Relaxed structures: TiNbCo4

In TiNbCo4, one Co atom in 16 was replaced by Al, Ni or Ru. All runs used one cell of 24 atoms, in which the atoms and the lattice relaxed.

Al substituting for Co in TiNbCo4 (F-43m), 1 in 16, spin-polarized, relaxed in PBE:
{"group": "R3m", "cell": {"a": 9.538, "c": 11.515}, "sites": [["Al", "3a", 0, 0, 0.6276], ["Co", "9b", 0.0839, 0.1679, 0.7963], ["Co", "9b", 0.1697, 0.0848, 0.4596], ["Co", "9b", 0.1704, 0.3407, 0.9579], ["Co", "18c", 0.0008, 0.2506, 0.122], ["Nb", "3a", 0, 0, 0.2527], ["Nb", "9b", 0.1708, 0.3417, 0.5828], ["Ti", "3a", 0, 0, 0.004], ["Ti", "9b", 0.0049, 0.5024, 0.9981]]}

Ni substituting for Co in TiNbCo4 (F-43m), 1 in 16, spin-polarized, relaxed in PBE:
{"group": "R3m", "cell": {"a": 9.471, "c": 11.578}, "sites": [["Co", "9b", 0.0829, 0.1657, 0.7942], ["Co", "9b", 0.1675, 0.0837, 0.4586], ["Co", "9b", 0.1685, 0.337, 0.9587], ["Co", "18c", 0.0008, 0.2505, 0.1235], ["Nb", "3a", 0, 0, 0.2506], ["Nb", "9b", 0.1676, 0.3351, 0.5825], ["Ni", "3a", 0, 0, 0.6269], ["Ti", "3a", 0, 0, 0.002], ["Ti", "9b", 0.1669, 0.3339, 0.3325]]}

Ru substituting for Co in TiNbCo4 (F-43m), 1 in 16, spin-polarized, relaxed in PBE:
{"group": "R3m", "cell": {"a": 9.486, "c": 11.709}, "sites": [["Co", "9b", 0.0836, 0.1672, 0.7953], ["Co", "9b", 0.1669, 0.3338, 0.9587], ["Co", "9b", 0.1686, 0.0843, 0.4539], ["Co", "18c", 0.0009, 0.2502, 0.1244], ["Nb", "3a", 0, 0, 0.248], ["Nb", "9b", 0.1685, 0.3369, 0.5841], ["Ru", "3a", 0, 0, 0.6257], ["Ti", "3a", 0, 0, 0.0004], ["Ti", "9b", 0.0039, 0.502, 0.0012]]}
